Relaxed structures: LiGaSe2

The Li and Ga atoms of LiGaSe2 were arranged in different patterns on the sites that they share. All patterns used one cell of 16 atoms with 8 of these sites, and the atoms and the lattice relaxed.

LiGaSe2 (Fdd2), relaxed in PBE (GPAW):
{"group": "Fdd2", "cell": {"a": 8.385, "b": 8.387, "c": 11.009}, "sites": [["Ga", "8a", 0, 0, 0.8867], ["Li", "8a", 0, 0, 0.3868], ["Se", "16b", 0.0081, 0.2418, 0.0117]]}

LiGaSe2 (Cm), relaxed in PBE (GPAW):
{"group": "Cm", "cell": {"a": 7.021, "b": 4.059, "c": 7.184, "beta": 108.98}, "sites": [["Ga", "2a", 0.1284, 0.5, 0.5956], ["Li", "2a", 0.1487, 0, 0.1574], ["Se", "2a", 0.0146, 0.5, 0.2544], ["Se", "2a", 0.0148, 0, 0.755]]}

LiGaSe2 (Pmn21), relaxed in PBE (GPAW):
{"group": "Pmn2_1", "cell": {"a": 4.069, "b": 8.389, "c": 5.737}, "sites": [["Ga", "2a", 0, 0.8695, 0.5339], ["Li", "2a", 0, 0.3829, 0.4852], ["Se", "2a", 0, 0.1211, 0.7659], ["Se", "2a", 0, 0.6307, 0.7399]]}
